Magnetic moments of MgCoO2 (P21/m)

The starting structure is Materials Project mp-1445397.

Method
VASP relaxed the atoms and the lattice in PBE+U, with PBE PAW potentials (O, Mg, Co), a 520 eV cutoff, Gaussian smearing of 0.05 eV, U = 3.32 eV on Co d and 3×8×3 k-points along the computed cell's own vectors. r2SCAN was run once at that geometry, with no U, from the same starting spins. The spins are collinear and spin–orbit coupling is left out, so no moment has an orbital part. An atom's moment is the part within a sphere round it, so the atoms' moments needn't add up to the cell's. In a test, such moments on V to Ni lay typically 0.2 to 0.4 μB from measured ordered moments. In a test, a search of spin orders like the one below ended with antiparallel spins for three in four known antiferromagnets, and with parallel ones for seven in eight ferromagnets.

Computing times, on virtual CPUs of a shared server
Method | k-points | Work | Runs | Total CPU time
PBE+U (VASP) | 3×8×3 | 1 cell of 16 atoms, relaxed | 19 | 3.7 h
r2SCAN (VASP) | 3×8×3 | 1 cell of 16 atoms, fixed geometry | 1 | 89 min
A total includes any relaxation, mostly from another method's geometry, and further runs for band edges, spin states, other properties or references, whose cells and meshes can differ.

The PBE+U formation energy is against the pure elements, each relaxed by the same method but with no U on Co. It includes the fitted corrections of Wang et al. (2021) that the Materials Project uses: −0.687 eV for each O and −1.638 eV for each Co. In a test on known compounds, such values lay typically 0.05 eV per atom from measured enthalpies, and over 0.18 in one case of ten. It doesn't show whether the crystal is stable against other compounds.

Structure
The crystal is monoclinic (P21/m). Its 16-atom cell in fractional coordinates:
a, b, c = 7.387, 3, 7.392 Å; α, β, γ = 90°, 108.35°, 90°
O 0.0616 0.25 0.6917
O 0.3202 0.25 0.4422
O 0.6798 0.75 0.5578
O 0.9384 0.75 0.3083
O 0.1944 0.75 0.068
O 0.5612 0.25 0.1845
O 0.8056 0.25 0.932
O 0.4388 0.75 0.8155
Mg 0.6884 0.75 0.0654
Mg 0.3116 0.25 0.9346
Mg 0.5605 0.25 0.6875
Mg 0.4395 0.75 0.3125
Co 0.0658 0.25 0.1872
Co 0.8113 0.25 0.4416
Co 0.1887 0.75 0.5584
Co 0.9342 0.75 0.8128

Spin moments in μB, in the same order of atoms:
PBE+U: −0.10 −0.05 0.05 0.10 0.06 0.03 −0.06 −0.03 −0.01 0.01 0.01 −0.01 2.71 2.73 −2.73 −2.71
r2SCAN: −0.13 −0.06 0.06 0.13 0.06 0.04 −0.06 −0.04 −0.01 0.01 0.01 −0.01 2.68 2.68 −2.68 −2.68

Results
Net spin moment of the 16-atom cell: PBE+U gives 0.00 μB, r2SCAN gives 0.00 μB
Formation energy: PBE+U gives −2.145 eV/atom
Volume: PBE+U gives 9.72 Å³ per atom

In PBE+U the state given has antiparallel spins that cancel, and a gap at the computed k-points. Its spins started with sizes of 4 μB on Co. The crystal was first relaxed from a start with parallel spins, and two other patterns of signs were then tried at that geometry. The lower lay 297 meV per atom of Co below the first state, so it was relaxed in its turn and is the one given. The first had parallel spins, with a net moment of 12.00 μB for this cell. An order that wasn't tried may lie lower. The relaxation kept the symmetry of the atoms and their starting spins. Any distortions of under 0.02 Å were then averaged out.